Relaxed structures from a DFT study of B on W's site in WO3 (P21/c)

They can include metastable forms and reference structures, such as a clean host or a free molecule. Learned potentials proposed many of the starting structures, and made any amorphous part.

A periodic cell (BO120W39, charge +1), relaxed in r2SCAN:
160
Lattice="5.0934 -10.3897 7.7434 -10.3788 -5.1948 -7.7494 5.4774 -10.3897 -7.7316" pbc="T T T"
B -4.674 -14.289 -12.9
O -3.968 -14.58 -11.722
O -0.952 -16.551 -11.558
O -6.305 -11.373 -11.56
O -2.601 -12.829 -9.996
O 0.02 -18.398 -9.881
O -2.567 -18.011 -9.943
W -3.763 -14.199 -9.933
W 1.574 -14.186 -9.936
O -5.281 -13.204 -9.867
O 0.02 -13.208 -9.898
O -2.26 -15.414 -9.578
O -2.214 -20.622 -9.458
O -2.237 -10.238 -9.479
W -1.048 -22.006 -9.381
W -1.041 -16.793 -9.432
O -4.843 -15.794 -9.397
O 0.457 -15.774 -9.413
W -6.368 -11.582 -9.4
W -1.052 -11.622 -9.409
O -4.842 -10.598 -9.418
O -7.526 -10.191 -9.45
O -3.723 -13.951 -7.866
O 1.54 -19.196 -7.767
O 1.538 -13.947 -7.784
O -3.749 -8.776 -7.803
O -1.151 -22.394 -7.667
O -1.15 -17.149 -7.715
O -6.455 -11.981 -7.693
O -1.154 -12.012 -7.703
O 4.167 -11.943 -7.655
O -6.394 -6.808 -7.713
W -3.817 -14.362 -6.151
W 1.474 -19.599 -6.06
O -2.661 -15.748 -6.068
O -0.042 -15.372 -6.054
O 5.237 -15.386 -6.06
W 1.487 -14.345 -6.073
O -5.35 -10.17 -6.064
O -0.116 -10.176 -6.055
W 1.411 -9.179 -6.082
W -3.828 -9.15 -6.087
O -7.807 -5.154 -6.132
O -5.25 -4.994 -6.051
O 2.649 -21.002 -6.013
O -0.009 -20.667 -6.046
O 2.637 -15.755 -6.043
O -2.682 -10.56 -6.032
O 2.568 -10.569 -6.019
O 5.136 -10.078 -5.868
O -2.293 -18.345 -5.561
O 0.374 -18.001 -5.596
O -2.337 -13.167 -5.57
O -4.911 -12.767 -5.639
O 0.344 -12.771 -5.576
O 5.614 -12.776 -5.56
O -7.679 -7.818 -5.594
O -4.913 -7.573 -5.602
O 0.366 -7.572 -5.576
O 3.207 -23.765 -5.496
O 0.285 -23.347 -5.483
W -1.205 -22.166 -5.526
O 2.979 -18.383 -5.544
W -1.123 -16.956 -5.546
W 4.128 -16.974 -5.531
O 2.947 -13.131 -5.546
W -1.171 -11.771 -5.523
W -6.412 -11.739 -5.535
W 4.138 -11.716 -5.497
O -2.318 -7.962 -5.544
O 2.922 -7.966 -5.525
W -1.163 -6.561 -5.524
W -6.418 -6.523 -5.546
O -3.923 -14.621 -4.003
O 1.393 -19.807 -3.921
O 1.401 -14.604 -3.921
O 6.682 -14.587 -3.914
O -3.899 -9.408 -3.916
O 1.372 -9.421 -3.909
O -3.856 -4.187 -3.912
O 4.078 -21.842 -3.849
O 4.088 -16.565 -3.824
O -1.187 -16.55 -3.835
O -6.42 -11.409 -3.81
O -1.227 -11.405 -3.802
O 4.066 -11.386 -3.776
O -1.194 -6.172 -3.811
W -3.919 -14.269 -2.307
W 1.36 -19.398 -2.209
W 6.642 -19.387 -2.203
O -0.179 -18.395 -2.177
O 5.113 -18.396 -2.178
O -2.782 -17.984 -2.2
O 2.515 -18.01 -2.198
O 7.815 -18.011 -2.193
W 1.364 -14.204 -2.212
W 6.649 -14.194 -2.202
O -0.178 -13.212 -2.162
O 2.511 -12.804 -2.194
W -3.922 -9.014 -2.207
W 1.357 -9.008 -2.205
O -0.175 -8.012 -2.151
O -2.769 -7.623 -2.185
O 2.506 -7.609 -2.199
W 1.344 -3.789 -2.202
O -2.757 -2.387 -2.176
O -5.419 -13.247 -2.06
O 5.117 -13.205 -2.14
O -2.797 -12.861 -2.115
O -0.187 -2.792 -2.147
O 5.544 -20.999 -1.694
O 8.159 -20.591 -1.69
W -1.242 -16.805 -1.671
W 4.044 -16.797 -1.658
O 0.263 -15.789 -1.684
O 5.56 -15.801 -1.676
O -2.445 -15.399 -1.682
O 2.865 -15.413 -1.711
W -1.248 -11.625 -1.657
O -5.013 -10.611 -1.663
O 0.251 -10.608 -1.66
O -2.428 -10.243 -1.707
O 2.852 -10.217 -1.677
W -1.243 -6.411 -1.659
O 0.264 -5.398 -1.674
O -2.422 -5.02 -1.697
O -4.984 -15.766 -1.621
W 4.022 -11.615 -1.636
O 6.593 -19.171 -0.05
O 1.373 -13.956 -0.061
O 3.964 -17.206 0.047
O 6.643 -13.974 -0.044
O 1.346 -8.76 -0.039
O -1.321 -6.819 0.049
O 1.325 -3.574 -0.048
O -1.321 -12.03 0.066
O 3.949 -12.023 0.069
O -2.426 -14.29 1.103
O 5.036 -10.158 1.619
O 2.491 -15.726 1.703
O 7.737 -15.747 1.743
O 5.063 -15.37 1.688
W 1.306 -14.32 1.654
W 6.552 -14.339 1.671
O 2.454 -10.552 1.717
O -0.225 -10.184 1.686
W 1.312 -9.137 1.672
O 2.462 -5.306 1.749
W 1.247 -3.954 1.668
O 0.303 -12.722 2.127
O 2.849 -13.158 2.237
O 5.511 -12.74 2.163
W -1.269 -11.734 2.16
W 3.97 -11.748 2.227
O 2.781 -7.944 2.195
O 0.183 -7.583 2.167
O 6.476 -14.58 3.832
O 1.213 -9.412 3.821
O 3.957 -11.322 3.934
W 3.85 -11.583 6.109

A periodic cell (BO120W39, charge +3), relaxed in r2SCAN:
160
Lattice="5.0934 -10.3897 7.7434 -10.3788 -5.1948 -7.7494 5.4774 -10.3897 -7.7316" pbc="T T T"
B -4.689 -14.276 -12.849
O -3.882 -14.578 -11.743
O -0.992 -16.533 -11.596
O -6.331 -11.372 -11.572
W 1.591 -14.192 -9.951
O -2.558 -12.83 -9.979
O 0.07 -18.384 -9.938
O -2.531 -18.005 -9.925
W -3.735 -14.183 -9.924
O -5.239 -13.188 -9.905
O 0.062 -13.199 -9.946
O 0.49 -15.774 -9.46
O -2.223 -15.403 -9.546
O -4.805 -10.587 -9.455
O -2.202 -10.231 -9.462
W -1.021 -21.984 -9.379
O -2.18 -20.601 -9.424
W -1.023 -16.788 -9.442
O -4.81 -15.792 -9.442
W -6.34 -11.563 -9.4
W -1.012 -11.606 -9.43
O -7.491 -10.18 -9.428
O -3.744 -13.96 -7.874
O 1.542 -19.22 -7.764
O 1.542 -13.966 -7.789
O -3.697 -8.757 -7.781
O -1.07 -22.394 -7.667
O -1.084 -17.145 -7.725
O -1.058 -12.009 -7.724
O -6.359 -11.949 -7.688
O 4.236 -11.932 -7.654
O -6.374 -6.743 -7.676
O -7.921 -5.081 -6.441
W -3.8 -14.379 -6.155
W 1.49 -19.62 -6.059
O -2.662 -15.772 -6.101
O 2.645 -15.796 -6.07
W 1.558 -14.356 -6.08
O -2.646 -10.632 -6.098
W 1.444 -9.221 -6.074
W -3.594 -9.124 -6.07
O 2.612 -21.091 -6.041
O -0.017 -20.644 -6.015
O -0.033 -15.358 -6.027
O 5.254 -15.374 -6.028
O 2.58 -10.61 -6.039
O -0.106 -10.177 -6.006
O -5.284 -10.081 -6.011
O 5.134 -10.059 -5.833
O 3.022 -18.424 -5.582
O -2.274 -18.337 -5.609
O 0.391 -18.003 -5.592
W -1.054 -16.908 -5.56
O -2.274 -13.209 -5.63
O 3.007 -13.173 -5.588
O 0.414 -12.779 -5.551
O -4.843 -12.732 -5.622
W -6.242 -11.577 -5.554
O -2.227 -7.973 -5.593
O 2.946 -7.981 -5.552
O -7.611 -7.83 -5.649
W -6.285 -6.602 -5.551
W -1.206 -22.166 -5.535
W 4.165 -16.999 -5.533
O 5.668 -12.761 -5.541
W -1.109 -11.824 -5.521
W 4.184 -11.734 -5.5
O -4.83 -7.584 -5.481
O 0.407 -7.572 -5.536
W -1.015 -6.47 -5.538
O 3.367 -24.051 -5.43
O 0.303 -23.335 -5.446
O -3.849 -14.607 -4.03
O 4.077 -21.797 -3.879
O 1.439 -19.781 -3.921
O 1.457 -14.601 -3.925
O 6.753 -14.571 -3.927
O -3.778 -9.424 -3.922
O 1.435 -9.424 -3.898
O -3.813 -4.195 -3.93
O -1.175 -16.561 -3.842
O 4.073 -16.577 -3.832
O -1.237 -11.457 -3.802
O -6.391 -11.36 -3.82
O 4.054 -11.406 -3.786
O -1.176 -6.159 -3.824
W -3.921 -14.258 -2.334
W 1.393 -19.388 -2.206
W 6.675 -19.37 -2.208
O 5.15 -18.386 -2.196
O -2.739 -17.98 -2.17
O 2.554 -18.004 -2.171
O 7.845 -17.989 -2.156
W 1.391 -14.202 -2.217
W 6.674 -14.189 -2.216
O -0.148 -13.215 -2.167
O 5.154 -13.197 -2.167
O 2.541 -12.807 -2.165
W -3.888 -9.01 -2.217
W 1.386 -9.001 -2.195
O -0.136 -8.003 -2.169
O -2.726 -7.623 -2.156
O 2.549 -7.61 -2.171
W 1.369 -3.782 -2.205
O -0.14 -2.765 -2.176
O -0.142 -18.381 -2.143
O -5.404 -13.229 -2.135
O -2.719 -2.396 -2.149
O -2.783 -12.873 -2.049
O 5.591 -20.993 -1.748
O 8.196 -20.578 -1.667
W -1.225 -16.789 -1.671
W 4.074 -16.785 -1.66
O -4.951 -15.752 -1.651
O 0.292 -15.791 -1.707
O 5.597 -15.791 -1.714
O -2.407 -15.392 -1.695
O 2.898 -15.406 -1.688
O -4.972 -10.605 -1.694
O 0.271 -10.608 -1.665
O -2.389 -10.246 -1.686
O 2.883 -10.217 -1.654
W -1.214 -6.403 -1.653
O 0.299 -5.389 -1.71
O -2.388 -5.018 -1.685
W -1.225 -11.627 -1.648
W 4.048 -11.608 -1.637
O 6.586 -19.197 -0.038
O 1.362 -13.968 -0.042
O 6.642 -13.95 -0.038
O 1.387 -8.717 -0.024
O 1.321 -3.578 -0.049
O 4.045 -17.178 0.052
O -1.29 -12.035 0.093
O 4.009 -12.017 0.071
O -1.247 -6.808 0.056
O -2.698 -14.185 1.275
O 2.441 -15.786 1.684
O 7.723 -15.764 1.702
O -0.245 -15.353 1.68
O 5.056 -15.32 1.731
W 1.335 -14.364 1.662
W 6.647 -14.277 1.678
O 2.447 -10.56 1.685
O -0.203 -10.066 1.746
O 5.033 -10.146 1.651
W 1.529 -8.992 1.702
O 2.494 -5.325 1.72
W 1.282 -3.973 1.664
O 0.205 -12.753 2.148
W -1.135 -11.511 2.114
O 2.903 -7.923 2.147
O 2.8 -13.158 2.193
O 5.491 -12.744 2.186
W 3.966 -11.745 2.214
O 0.236 -7.56 2.203
O 6.547 -14.564 3.827
O 1.307 -9.373 3.81
O 3.929 -11.326 3.919
W 3.865 -11.579 6.106

A periodic cell (BO120W39, charge -2, atomic moments summing to 0.8 μB), relaxed in r2SCAN:
160
Lattice="5.0934 -10.3897 7.7434 -10.3788 -5.1948 -7.7494 5.4774 -10.3897 -7.7316" pbc="T T T"
B -3.705 -15.281 -14.379
O -1.079 -16.518 -11.597
O -3.697 -14.755 -11.565
O -6.342 -11.308 -11.522
W -3.742 -14.203 -9.963
W 1.531 -14.229 -9.961
O -2.562 -12.789 -9.956
O 0.008 -18.404 -9.934
O -2.583 -17.997 -9.948
O -5.285 -13.187 -9.945
O 0.027 -13.212 -9.902
W -1.076 -22.004 -9.367
O -2.23 -20.6 -9.418
W -1.081 -16.798 -9.412
O 0.465 -15.822 -9.444
O -2.211 -15.396 -9.381
W -6.329 -11.606 -9.424
W -1.077 -11.607 -9.43
O -4.811 -10.588 -9.413
O -7.516 -10.203 -9.415
O -2.217 -10.183 -9.425
O -4.828 -15.79 -9.35
O 1.516 -19.169 -7.786
O 1.535 -13.965 -7.796
O -3.772 -13.922 -7.762
O -3.788 -8.733 -7.796
O -1.138 -22.378 -7.654
O -1.115 -17.223 -7.705
O 4.139 -12.084 -7.723
O -6.396 -12.014 -7.708
O -1.132 -11.993 -7.709
O -6.389 -6.87 -7.733
O 5.408 -10.344 -6.211
O -8.059 -5.508 -6.217
W 1.458 -19.574 -6.074
O -0.036 -15.377 -6.068
O 5.229 -15.408 -6.074
W -3.834 -14.349 -6.071
W 1.478 -14.343 -6.079
O 2.7 -10.52 -6.062
O -5.349 -10.178 -6.061
W -3.861 -9.133 -6.082
W 1.497 -9.126 -6.065
O 2.595 -20.99 -6.033
O -0.086 -20.537 -6.045
O -2.643 -15.735 -6.042
O 2.638 -15.75 -6.034
O -2.65 -10.51 -6.047
O -0.015 -10.19 -6.028
O 2.981 -18.374 -5.551
O -2.317 -18.343 -5.572
O 0.381 -17.967 -5.565
O -2.319 -13.134 -5.556
O 2.973 -13.126 -5.554
O -4.902 -12.764 -5.554
O 0.358 -12.777 -5.574
W 4.174 -11.73 -5.558
O -4.99 -7.566 -5.581
O 0.307 -7.584 -5.583
W -6.524 -6.535 -5.578
W -1.074 -22.182 -5.488
W -1.147 -16.959 -5.547
W 4.142 -16.972 -5.529
O 5.635 -12.854 -5.533
W -6.449 -11.782 -5.523
W -1.154 -11.738 -5.534
O -7.614 -8.006 -5.545
O -2.374 -7.925 -5.531
O 2.916 -7.942 -5.526
W -1.191 -6.538 -5.531
O 3.091 -23.638 -5.421
O 0.348 -23.12 -5.446
O 1.424 -19.818 -3.918
O 6.692 -14.651 -3.894
O -3.88 -14.583 -3.878
O 1.402 -14.602 -3.922
O -3.895 -9.418 -3.922
O 1.409 -9.415 -3.906
O -3.915 -4.244 -3.938
O 4.112 -21.722 -3.789
O -1.196 -16.554 -3.834
O 4.092 -16.561 -3.817
O -6.475 -11.392 -3.803
O -1.224 -11.381 -3.809
O 4.133 -11.314 -3.847
O -1.21 -6.149 -3.815
W 1.368 -19.405 -2.211
W 6.637 -19.419 -2.197
O -0.172 -18.411 -2.221
O 5.123 -18.391 -2.166
O -2.774 -18.005 -2.218
O 2.51 -17.988 -2.201
O 7.817 -18.018 -2.162
W -3.932 -14.253 -2.157
W 1.358 -14.186 -2.214
W 6.632 -14.203 -2.196
O -0.186 -13.207 -2.177
O 5.107 -13.192 -2.214
O 2.507 -12.792 -2.22
W -3.947 -9.013 -2.214
W 1.356 -8.997 -2.197
O -0.191 -8.018 -2.187
O -2.783 -7.62 -2.193
O 2.495 -7.596 -2.186
W 1.372 -3.831 -2.224
O -0.177 -2.853 -2.199
O -2.779 -2.443 -2.239
O -2.793 -12.844 -2.059
O -5.446 -13.243 -2.04
O 5.563 -20.989 -1.674
O 8.154 -20.623 -1.678
W -1.224 -16.827 -1.689
W 4.027 -16.798 -1.664
O -5.02 -15.871 -1.73
O 0.282 -15.808 -1.695
O 5.549 -15.791 -1.662
O -2.401 -15.433 -1.688
O 2.874 -15.393 -1.708
W 4.048 -11.595 -1.666
O -5.024 -10.612 -1.68
O 0.265 -10.607 -1.673
O -2.425 -10.224 -1.696
O 2.871 -10.21 -1.707
W -1.251 -6.419 -1.667
O 0.273 -5.426 -1.68
O -2.418 -5.025 -1.698
W -1.252 -11.608 -1.638
O 1.317 -13.955 -0.075
O 6.571 -13.919 -0.069
O 1.344 -8.751 -0.067
O 6.619 -19.142 -0.038
O 3.937 -17.201 0.042
O 3.95 -12.036 0.033
O -1.322 -6.834 0.042
O 1.325 -3.567 -0.048
O -3.958 -14.33 0.081
O -1.303 -12.001 0.074
O 7.667 -15.729 1.64
O -0.304 -15.356 1.643
W 6.541 -14.371 1.642
W 1.212 -14.335 1.643
O -0.25 -10.139 1.645
W 1.243 -9.193 1.643
O 2.39 -15.751 1.696
O 4.987 -15.346 1.682
O 2.431 -10.575 1.674
O 5.038 -10.177 1.693
O 2.435 -5.393 1.7
W 1.264 -3.986 1.657
O 2.796 -13.193 2.178
O 0.244 -12.747 2.155
O 5.468 -12.745 2.195
W -1.414 -11.857 2.235
W 3.928 -11.783 2.202
O 2.801 -7.983 2.206
O 0.196 -7.572 2.18
O 6.507 -14.625 3.811
O 1.223 -9.414 3.822
O 3.854 -11.367 3.911
W 3.817 -11.655 6.051

A periodic cell (BO120W39, atomic moments summing to 0.9 μB), relaxed in r2SCAN:
160
Lattice="5.0934 -10.3897 7.7434 -10.3788 -5.1948 -7.7494 5.4774 -10.3897 -7.7316" pbc="T T T"
O -3.158 -14.775 -14.097
B -4.412 -14.358 -13.161
O -3.96 -14.54 -11.765
O -0.92 -16.599 -11.56
O -6.173 -11.47 -11.586
W -3.712 -14.196 -10.01
O -2.584 -12.804 -10.046
O -2.585 -17.998 -9.936
W 1.566 -14.179 -9.928
O 0.029 -13.187 -9.888
O 0.027 -18.408 -9.832
O -5.264 -13.219 -9.822
O -2.24 -15.411 -9.63
O -7.494 -10.209 -9.551
O -2.206 -20.611 -9.517
O -2.233 -10.208 -9.455
W -1.048 -21.993 -9.399
W -1.021 -16.814 -9.433
O -4.822 -15.801 -9.438
O 0.461 -15.774 -9.409
W -6.326 -11.616 -9.418
W -1.026 -11.576 -9.417
O -4.825 -10.601 -9.397
O 0.49 -10.587 -9.322
O -3.668 -14.003 -7.897
O 1.584 -19.205 -7.753
O 1.543 -13.981 -7.788
O -3.726 -8.773 -7.781
O -1.208 -22.376 -7.685
O -1.167 -17.128 -7.712
O -6.489 -11.952 -7.702
O -1.169 -12.021 -7.717
O 4.135 -11.927 -7.664
O -6.446 -6.759 -7.682
W -3.81 -14.366 -6.18
O -0.009 -20.67 -6.069
O 5.229 -15.374 -6.064
W 1.508 -14.366 -6.071
O -0.142 -10.169 -6.068
O -5.355 -10.14 -6.061
W -3.801 -9.198 -6.075
W 1.407 -9.196 -6.059
O 2.651 -20.989 -5.953
W 1.477 -19.607 -6.045
O -2.66 -15.764 -6.03
O 2.627 -15.791 -6.023
O -0.044 -15.378 -6.025
O -2.694 -10.61 -6.027
O 2.506 -10.627 -5.97
O 5.001 -10.089 -5.839
O -8.183 -5.509 -5.842
O 0.347 -23.378 -5.666
O -4.872 -12.749 -5.716
W -1.129 -22.246 -5.559
O -2.292 -18.358 -5.556
O 0.372 -18.003 -5.602
O -2.307 -13.196 -5.58
O 2.968 -13.184 -5.569
O 0.378 -12.773 -5.595
O 5.651 -12.763 -5.61
O -7.574 -7.947 -5.561
O 0.358 -7.572 -5.577
O -4.867 -7.547 -5.596
O 3.003 -18.39 -5.518
W -1.127 -16.956 -5.532
W 4.152 -16.99 -5.519
W -6.415 -11.774 -5.531
W -1.144 -11.8 -5.526
W 4.143 -11.727 -5.501
O -2.302 -7.988 -5.528
O 2.956 -8.011 -5.517
W -6.373 -6.587 -5.549
W -1.17 -6.56 -5.517
O 3.198 -23.581 -5.196
O -3.945 -14.577 -4.003
O 1.36 -19.788 -3.899
O 1.395 -14.587 -3.903
O 6.63 -14.558 -3.903
O -3.911 -9.402 -3.907
O 1.328 -9.414 -3.896
O -3.894 -4.189 -3.906
O -1.176 -16.577 -3.811
O 4.116 -16.57 -3.81
O 4.083 -11.477 -3.764
O -6.35 -11.439 -3.801
O -1.2 -11.439 -3.805
O -1.182 -6.176 -3.802
O 4.245 -21.628 -3.749
W -3.928 -14.257 -2.303
W 1.362 -19.387 -2.184
W 6.657 -19.394 -2.194
O -2.782 -17.977 -2.188
O 2.505 -17.991 -2.198
O 7.81 -18.002 -2.208
W 1.386 -14.206 -2.19
W 6.641 -14.188 -2.182
O 2.494 -12.791 -2.164
W -3.886 -9.029 -2.189
W 1.361 -8.994 -2.188
O -2.772 -7.612 -2.187
O 2.509 -7.601 -2.24
W 1.375 -3.807 -2.189
O -2.751 -2.392 -2.182
O -0.192 -18.403 -2.108
O 5.109 -18.402 -2.126
O -0.185 -13.222 -2.107
O 5.098 -13.227 -2.071
O -2.807 -12.857 -2.089
O -0.184 -8.011 -2.118
O -0.168 -2.807 -2.072
O -5.429 -13.256 -2.024
O 8.185 -20.582 -1.734
W -1.245 -16.796 -1.659
W 4.057 -16.807 -1.652
O 0.264 -15.8 -1.669
O 5.567 -15.81 -1.652
O -2.435 -15.389 -1.702
O 2.875 -15.402 -1.72
O -2.423 -10.243 -1.731
O 2.869 -10.202 -1.729
O 0.279 -5.406 -1.658
O -2.411 -5.01 -1.709
O -4.967 -15.772 -1.609
W -1.225 -11.646 -1.61
W 4.041 -11.593 -1.645
O -5.011 -10.611 -1.633
O 0.252 -10.605 -1.626
W -1.236 -6.403 -1.649
O 1.425 -8.747 -0.054
O 6.643 -19.17 -0.019
O 1.358 -13.989 -0.037
O 6.701 -14.036 -0.037
O 1.403 -3.623 -0.032
O 3.934 -17.187 0.058
O -1.348 -12.013 0.102
O 3.933 -11.975 0.067
O -1.331 -6.808 0.06
O 5.054 -10.165 1.618
O -0.213 -10.12 1.61
O 5.041 -15.372 1.691
O -0.315 -15.321 1.684
W 6.578 -14.385 1.684
W 1.244 -14.329 1.682
W 1.283 -9.175 1.654
W 1.26 -3.976 1.687
O 2.4 -15.764 1.757
O 7.734 -15.786 1.816
O 2.461 -10.569 1.758
O 2.438 -5.365 1.816
O 5.508 -12.757 2.1
O 0.309 -12.707 2.14
O 2.842 -13.194 2.216
W 3.965 -11.78 2.211
O 2.834 -7.973 2.24
O 0.226 -7.554 2.162
W -1.328 -11.801 2.294
O 6.44 -14.545 3.835
O 1.176 -9.407 3.831
O 3.997 -11.382 3.932
W 3.866 -11.595 6.096

A periodic cell (BO120W39, charge +2, atomic moments summing to 0.9 μB), relaxed in r2SCAN:
160
Lattice="5.0934 -10.3897 7.7434 -10.3788 -5.1948 -7.7494 5.4774 -10.3897 -7.7316" pbc="T T T"
B -4.685 -14.278 -12.889
O -3.956 -14.575 -11.73
O -0.962 -16.532 -11.58
O -6.31 -11.372 -11.576
W 1.588 -14.177 -9.95
O -2.573 -12.825 -10.009
O 0.05 -18.378 -9.905
O -2.542 -17.995 -9.943
W -3.75 -14.179 -9.937
O -5.258 -13.181 -9.88
O 0.048 -13.193 -9.928
O -2.236 -15.397 -9.567
O -7.502 -10.169 -9.45
O -2.217 -10.227 -9.484
W -1.028 -21.982 -9.388
O -2.19 -20.598 -9.448
W -1.028 -16.773 -9.44
O -4.822 -15.782 -9.418
O 0.482 -15.763 -9.438
W -6.348 -11.556 -9.407
W -1.028 -11.603 -9.436
O -4.818 -10.576 -9.445
O -3.722 -13.948 -7.878
O 1.546 -19.21 -7.771
O 1.547 -13.942 -7.791
O -3.716 -8.741 -7.802
O -1.105 -22.383 -7.675
O -1.115 -17.135 -7.723
O -1.108 -11.993 -7.728
O -6.401 -11.939 -7.694
O 4.208 -11.924 -7.661
O -6.358 -6.782 -7.716
W -3.801 -14.37 -6.163
O -7.871 -5.146 -6.22
W 1.494 -19.625 -6.066
O -2.663 -15.754 -6.09
O 2.638 -15.77 -6.063
O 5.24 -15.364 -6.05
W 1.527 -14.342 -6.083
O -2.671 -10.566 -6.069
W 1.434 -9.198 -6.085
W -3.68 -9.082 -6.083
O 2.618 -21.07 -6.041
O -0.022 -20.642 -6.04
O -0.038 -15.351 -6.049
O 2.562 -10.593 -6.041
O -0.119 -10.154 -6.039
O -5.315 -10.088 -6.033
O 5.118 -10.054 -5.867
O 3.004 -18.407 -5.568
O -2.275 -18.333 -5.593
O 0.391 -17.995 -5.596
W -1.068 -16.928 -5.56
O -2.313 -13.167 -5.612
O 2.977 -13.142 -5.573
O 0.375 -12.761 -5.575
O -4.873 -12.73 -5.639
W -6.281 -11.599 -5.559
O 2.938 -7.969 -5.551
O -2.272 -7.933 -5.583
O -7.65 -7.801 -5.627
O 0.389 -7.561 -5.552
O -4.892 -7.546 -5.577
W -6.373 -6.528 -5.561
O 0.3 -23.334 -5.487
W -1.197 -22.162 -5.541
W 4.144 -16.985 -5.536
O 5.645 -12.754 -5.548
W -1.14 -11.784 -5.535
W 4.168 -11.718 -5.503
W -1.059 -6.482 -5.539
O 3.259 -23.89 -5.433
O -3.88 -14.598 -4.023
O 4.093 -21.802 -3.877
O 1.422 -19.795 -3.936
O 1.434 -14.586 -3.929
O 6.72 -14.562 -3.93
O -3.838 -9.381 -3.928
O 1.407 -9.409 -3.913
O -3.826 -4.179 -3.928
O 4.078 -16.559 -3.833
O -1.173 -16.543 -3.848
O -6.39 -11.369 -3.824
O -1.231 -11.417 -3.814
O 4.063 -11.381 -3.787
O -1.176 -6.143 -3.825
W -3.909 -14.255 -2.325
W 1.382 -19.38 -2.225
W 6.665 -19.367 -2.214
O -0.15 -18.379 -2.184
O 5.142 -18.376 -2.197
O -2.755 -17.967 -2.193
O 2.544 -17.999 -2.192
O 7.841 -17.99 -2.181
W 1.385 -14.188 -2.22
W 6.666 -14.175 -2.217
O -0.154 -13.197 -2.171
O 5.14 -13.186 -2.157
O 2.533 -12.791 -2.188
W -3.902 -8.993 -2.216
W 1.377 -8.988 -2.21
O -0.152 -7.992 -2.171
O -2.741 -7.607 -2.173
O 2.532 -7.593 -2.193
W 1.363 -3.77 -2.209
O -0.159 -2.764 -2.167
O -2.735 -2.378 -2.169
O -5.397 -13.228 -2.095
O -2.777 -12.86 -2.083
O 5.573 -20.984 -1.733
O 8.184 -20.571 -1.682
W -1.222 -16.788 -1.679
W 4.065 -16.776 -1.667
O 0.286 -15.775 -1.7
O 5.585 -15.781 -1.704
O -2.424 -15.386 -1.684
O 2.889 -15.395 -1.703
W -1.229 -11.611 -1.662
O -4.984 -10.598 -1.691
O 0.267 -10.591 -1.677
O -2.404 -10.234 -1.71
O 2.871 -10.201 -1.674
W -1.222 -6.392 -1.657
O 0.288 -5.379 -1.696
O -2.397 -5.004 -1.695
O -4.963 -15.748 -1.644
W 4.039 -11.595 -1.639
O 1.384 -13.94 -0.056
O 1.329 -3.561 -0.054
O 6.593 -19.174 -0.05
O 4.019 -17.178 0.043
O 6.652 -13.949 -0.047
O 1.375 -8.721 -0.038
O -1.288 -12.012 0.072
O 3.975 -12.004 0.067
O -1.279 -6.801 0.051
O -2.505 -14.234 1.207
O 5.029 -10.129 1.629
O 2.474 -15.744 1.677
O 7.728 -15.75 1.716
O -0.194 -15.334 1.673
O 5.064 -15.323 1.706
W 1.334 -14.341 1.65
W 6.618 -14.288 1.669
O 2.443 -10.549 1.695
O -0.219 -10.09 1.727
W 1.48 -9.011 1.688
O 2.476 -5.303 1.728
W 1.262 -3.957 1.659
O 0.271 -12.715 2.139
W -1.138 -11.571 2.12
O 2.855 -7.91 2.149
O 2.836 -13.146 2.222
O 5.51 -12.721 2.166
W 3.972 -11.737 2.216
O 0.21 -7.556 2.184
O 6.515 -14.555 3.823
O 1.275 -9.378 3.806
O 3.951 -11.304 3.921
W 3.863 -11.568 6.1

A periodic cell (BO48W15, charge -3), relaxed in r2SCAN:
64
Lattice="0 -10.3897 0 10.5708 0 0.0118 5.0934 -5.1948 7.7434" pbc="T T T"
O 7.631 -10.657 1.631
O 5.034 -10.215 1.628
O 10.246 -10.177 1.628
W 6.521 -9.151 1.594
O 7.624 -5.469 1.568
O 4.959 -5.059 1.648
O 10.267 -5.023 1.623
W 1.183 -3.962 1.607
O 2.342 -5.468 1.66
O 2.472 -10.429 1.996
W 6.68 -3.998 1.992
O 8.042 -2.833 2.02
O 5.361 -2.425 2.009
W 3.879 -11.756 2.144
W 9.308 -11.535 2.074
O 8.067 -8.096 2.107
O 5.455 -7.619 2.053
W 9.277 -6.673 2.148
W 3.917 -6.501 2.114
O 2.722 -2.803 2.084
O 10.708 -2.462 2.094
O 10.739 -7.541 2.277
O 2.883 -8.112 2.362
B 2.262 -9.284 2.737
O 6.5 -4.235 3.739
O 6.503 -9.466 3.77
O 11.814 -4.27 3.771
O 3.958 -11.442 3.889
O 9.197 -11.373 3.85
O 12.112 -9.362 3.912
O 3.939 -6.166 3.859
O 9.061 -6.176 3.864
O 7.571 -12.746 5.419
O 4.817 -13.274 5.456
O 10.202 -13.309 5.512
O 12.832 -12.777 5.489
W 6.611 -9.157 5.498
O 4.906 -8.101 5.515
O 10.147 -8.031 5.469
O 7.54 -7.595 5.491
W 11.909 -3.949 5.502
O 12.859 -7.517 5.61
W 11.693 -8.947 5.787
W 6.395 -14.097 5.912
W 9.234 -11.817 5.921
O 10.647 -10.661 5.938
O 8.013 -10.209 5.939
O 7.966 -4.959 5.944
W 14.413 -11.625 6.031
O 5.389 -10.661 6.006
W 3.976 -6.595 5.96
W 9.078 -6.379 5.956
O 10.65 -5.455 5.968
O 5.395 -5.442 6
O 13.313 -5.006 5.953
O 13.292 -10.225 6.077
O 11.698 -14.017 7.6
O 6.413 -13.782 7.58
O 6.397 -8.83 7.617
O 11.642 -8.824 7.577
O 9.036 -12.069 7.665
O 14.383 -12.098 7.736
O 14.411 -6.837 7.712
O 8.948 -6.739 7.688
